Relaxed structures: K4NaLiB2P4

In K4NaLiB2P4, every K atom was replaced by Rb or Cs. Each began in the structure of K4NaLiB2P4, and the atoms and the lattice relaxed within its symmetry.

K4NaLiB2P4 (Cm), relaxed in WC (GPAW):
{"group": "Cm", "cell": {"a": 12.114, "b": 4.877, "c": 11.91, "beta": 120.51}, "sites": [["B", "2a", 0.0095, 0, 0.5063], ["B", "2a", 0.487, 0.5, 0.9922], ["K", "2a", 0.0087, 0.5, 0.1716], ["K", "2a", 0.1853, 0.5, 0.597], ["K", "2a", 0.3281, 0, 0.4084], ["K", "2a", 0.4903, 0, 0.8254], ["Li", "2a", 0.2033, 0, 0.8712], ["Na", "2a", 0.2928, 0.5, 0.1331], ["P", "2a", 0.033, 0, 0.3707], ["P", "2a", 0.157, 0, 0.0744], ["P", "2a", 0.317, 0.5, 0.9068], ["P", "2a", 0.488, 0.5, 0.6429]]}

K4NaLiB2P4 (Cm), relaxed in r2SCAN+rVV10 (VASP):
{"group": "Cm", "cell": {"a": 12.078, "b": 4.891, "c": 11.915, "beta": 120.21}, "sites": [["B", "2a", 0.003, 0.5, 0.4938], ["B", "2a", 0.4955, 0.5, 0.0068], ["K", "2a", 0.0888, 0, 0.4026], ["K", "2a", 0.1648, 0.5, 0.1749], ["K", "2a", 0.3355, 0, 0.8291], ["K", "2a", 0.4199, 0.5, 0.5931], ["Li", "2a", 0.3322, 0, 0.1287], ["Na", "2a", 0.1595, 0.5, 0.8676], ["P", "2a", 0.0834, 0, 0.9248], ["P", "2a", 0.1603, 0.5, 0.6292], ["P", "2a", 0.3466, 0, 0.3579], ["P", "2a", 0.4104, 0.5, 0.0914]]}

Rb4NaLiB2P4 (Cm), relaxed in PBEsol (VASP):
{"group": "Cm", "cell": {"a": 12.201, "b": 5.052, "c": 12.143, "beta": 119.22}, "sites": [["B", "2a", 0.0031, 0, 0.9927], ["B", "2a", 0.4971, 0, 0.5074], ["Li", "2a", 0.168, 0.5, 0.8737], ["Na", "2a", 0.3424, 0, 0.1291], ["P", "2a", 0.0944, 0, 0.9151], ["P", "2a", 0.1451, 0.5, 0.6468], ["P", "2a", 0.3482, 0, 0.3684], ["P", "2a", 0.4091, 0.5, 0.0679], ["Rb", "2a", 0.0801, 0, 0.4039], ["Rb", "2a", 0.1677, 0.5, 0.1694], ["Rb", "2a", 0.3339, 0, 0.8241], ["Rb", "2a", 0.411, 0.5, 0.6016]]}

Rb4NaLiB2P4 (Cm), relaxed in WC (GPAW):
{"group": "Cm", "cell": {"a": 12.227, "b": 5.057, "c": 12.171, "beta": 119.31}, "sites": [["B", "2a", 0.0031, 0, 0.9928], ["B", "2a", 0.4971, 0, 0.5072], ["Li", "2a", 0.1676, 0.5, 0.8738], ["Na", "2a", 0.3424, 0, 0.1289], ["P", "2a", 0.0939, 0, 0.9151], ["P", "2a", 0.1451, 0.5, 0.6463], ["P", "2a", 0.3484, 0, 0.3683], ["P", "2a", 0.4097, 0.5, 0.0681], ["Rb", "2a", 0.0803, 0, 0.4039], ["Rb", "2a", 0.1678, 0.5, 0.1698], ["Rb", "2a", 0.3334, 0, 0.8239], ["Rb", "2a", 0.4113, 0.5, 0.6016]]}

Rb4NaLiB2P4 (Cm), relaxed in r2SCAN+rVV10 (VASP):
{"group": "Cm", "cell": {"a": 12.236, "b": 5.079, "c": 12.15, "beta": 118.89}, "sites": [["B", "2a", 0.0027, 0, 0.9936], ["B", "2a", 0.4972, 0, 0.507], ["Li", "2a", 0.1685, 0.5, 0.874], ["Na", "2a", 0.3414, 0, 0.1284], ["P", "2a", 0.094, 0, 0.9169], ["P", "2a", 0.1434, 0.5, 0.6451], ["P", "2a", 0.3504, 0, 0.3691], ["P", "2a", 0.409, 0.5, 0.0683], ["Rb", "2a", 0.0809, 0, 0.4029], ["Rb", "2a", 0.1674, 0.5, 0.171], ["Rb", "2a", 0.335, 0, 0.8221], ["Rb", "2a", 0.4099, 0.5, 0.6017]]}

Cs4NaLiB2P4 (Cm), relaxed in PBEsol (VASP):
{"group": "Cm", "cell": {"a": 12.381, "b": 5.257, "c": 12.304, "beta": 117.84}, "sites": [["B", "2a", 0.0013, 0, 0.9928], ["B", "2a", 0.4974, 0, 0.5086], ["Cs", "2a", 0.0848, 0, 0.4023], ["Cs", "2a", 0.1694, 0.5, 0.1726], ["Cs", "2a", 0.3344, 0, 0.8186], ["Cs", "2a", 0.4058, 0.5, 0.6037], ["Li", "2a", 0.1686, 0.5, 0.8765], ["Na", "2a", 0.3436, 0, 0.1241], ["P", "2a", 0.0987, 0, 0.9231], ["P", "2a", 0.1331, 0.5, 0.6507], ["P", "2a", 0.3613, 0, 0.3664], ["P", "2a", 0.4015, 0.5, 0.0605]]}

Cs4NaLiB2P4 (Cm), relaxed in WC (GPAW):
{"group": "Cm", "cell": {"a": 12.401, "b": 5.261, "c": 12.34, "beta": 117.98}, "sites": [["B", "2a", 0.0014, 0, 0.993], ["B", "2a", 0.4976, 0, 0.5083], ["Cs", "2a", 0.085, 0, 0.4024], ["Cs", "2a", 0.1698, 0.5, 0.1726], ["Cs", "2a", 0.3336, 0, 0.8191], ["Cs", "2a", 0.4063, 0.5, 0.6036], ["Li", "2a", 0.168, 0.5, 0.8765], ["Na", "2a", 0.3433, 0, 0.1242], ["P", "2a", 0.098, 0, 0.9229], ["P", "2a", 0.1336, 0.5, 0.65], ["P", "2a", 0.3612, 0, 0.3664], ["P", "2a", 0.4023, 0.5, 0.061]]}

Cs4NaLiB2P4 (Cm), relaxed in r2SCAN+rVV10 (VASP):
{"group": "Cm", "cell": {"a": 12.456, "b": 5.305, "c": 12.291, "beta": 117.48}, "sites": [["B", "2a", 0.0005, 0, 0.9936], ["B", "2a", 0.4981, 0, 0.5082], ["Cs", "2a", 0.088, 0, 0.4021], ["Cs", "2a", 0.1673, 0.5, 0.1766], ["Cs", "2a", 0.3363, 0, 0.8151], ["Cs", "2a", 0.4036, 0.5, 0.6027], ["Li", "2a", 0.1698, 0.5, 0.8775], ["Na", "2a", 0.3415, 0, 0.1222], ["P", "2a", 0.0982, 0, 0.9254], ["P", "2a", 0.1306, 0.5, 0.6499], ["P", "2a", 0.3653, 0, 0.3663], ["P", "2a", 0.4007, 0.5, 0.0602]]}

Cs4NaLiB2P4 (Cm), relaxed in LDA (SIESTA):
{"group": "Cm", "cell": {"a": 12.126, "b": 5.145, "c": 12.055, "beta": 117.51}, "sites": [["B", "2a", 0.0029, 0, 0.9932], ["B", "2a", 0.4966, 0, 0.5082], ["Cs", "2a", 0.0846, 0, 0.4022], ["Cs", "2a", 0.1684, 0.5, 0.1735], ["Cs", "2a", 0.3366, 0, 0.8178], ["Cs", "2a", 0.404, 0.5, 0.6031], ["Li", "2a", 0.1679, 0.5, 0.8781], ["Na", "2a", 0.3435, 0, 0.1239], ["P", "2a", 0.1014, 0, 0.9199], ["P", "2a", 0.1356, 0.5, 0.6522], ["P", "2a", 0.3569, 0, 0.3641], ["P", "2a", 0.4015, 0.5, 0.0638]]}

Rb4NaLiB2P4 (Cm), held on the lattice of K4NaLiB2P4, relaxed in r2SCAN (VASP):
{"group": "Cm", "cell": {"a": 12.173, "b": 4.917, "c": 11.989, "beta": 120.28}, "sites": [["B", "2a", 0.0041, 0.5, 0.493], ["B", "2a", 0.4958, 0.5, 0.0069], ["Li", "2a", 0.331, 0, 0.1236], ["Na", "2a", 0.157, 0.5, 0.8705], ["P", "2a", 0.0877, 0, 0.9307], ["P", "2a", 0.1547, 0.5, 0.6338], ["P", "2a", 0.3545, 0, 0.3518], ["P", "2a", 0.4062, 0.5, 0.0851], ["Rb", "2a", 0.095, 0, 0.4011], ["Rb", "2a", 0.1625, 0.5, 0.1784], ["Rb", "2a", 0.3341, 0, 0.8297], ["Rb", "2a", 0.4175, 0.5, 0.5953]]}

Rb4NaLiB2P4 (Cm), held on the lattice of K4NaLiB2P4, relaxed in PBEsol (VASP):
{"group": "Cm", "cell": {"a": 12.081, "b": 4.874, "c": 11.904, "beta": 120.48}, "sites": [["B", "2a", 0.0048, 0.5, 0.4929], ["B", "2a", 0.4947, 0.5, 0.0076], ["Li", "2a", 0.3312, 0, 0.1251], ["Na", "2a", 0.1556, 0.5, 0.868], ["P", "2a", 0.0871, 0, 0.93], ["P", "2a", 0.1591, 0.5, 0.6339], ["P", "2a", 0.3517, 0, 0.3511], ["P", "2a", 0.405, 0.5, 0.0877], ["Rb", "2a", 0.095, 0, 0.4017], ["Rb", "2a", 0.1623, 0.5, 0.1764], ["Rb", "2a", 0.3344, 0, 0.8314], ["Rb", "2a", 0.4189, 0.5, 0.5943]]}

Rb4NaLiB2P4 (Cm), held on the lattice of K4NaLiB2P4, relaxed in WC (GPAW):
{"group": "Cm", "cell": {"a": 12.114, "b": 4.877, "c": 11.909, "beta": 120.51}, "sites": [["B", "2a", 0.0115, 0, 0.5068], ["B", "2a", 0.4874, 0.5, 0.9926], ["Li", "2a", 0.2065, 0, 0.8747], ["Na", "2a", 0.2877, 0.5, 0.1322], ["P", "2a", 0.0253, 0, 0.3661], ["P", "2a", 0.1569, 0, 0.0703], ["P", "2a", 0.318, 0.5, 0.9125], ["P", "2a", 0.4997, 0.5, 0.6483], ["Rb", "2a", 0.0034, 0.5, 0.169], ["Rb", "2a", 0.1928, 0.5, 0.5982], ["Rb", "2a", 0.3244, 0, 0.4058], ["Rb", "2a", 0.4863, 0, 0.8236]]}

Rb4NaLiB2P4 (Cm), held on the lattice of K4NaLiB2P4, relaxed in r2SCAN+rVV10 (VASP):
{"group": "Cm", "cell": {"a": 12.079, "b": 4.891, "c": 11.914, "beta": 120.21}, "sites": [["B", "2a", 0.005, 0.5, 0.4931], ["B", "2a", 0.4952, 0.5, 0.0069], ["Li", "2a", 0.331, 0, 0.1245], ["Na", "2a", 0.1552, 0.5, 0.8685], ["P", "2a", 0.0874, 0, 0.9298], ["P", "2a", 0.1569, 0.5, 0.6341], ["P", "2a", 0.3541, 0, 0.3518], ["P", "2a", 0.4051, 0.5, 0.0858], ["Rb", "2a", 0.0964, 0, 0.4014], ["Rb", "2a", 0.1615, 0.5, 0.1786], ["Rb", "2a", 0.3344, 0, 0.8304], ["Rb", "2a", 0.4179, 0.5, 0.595]]}
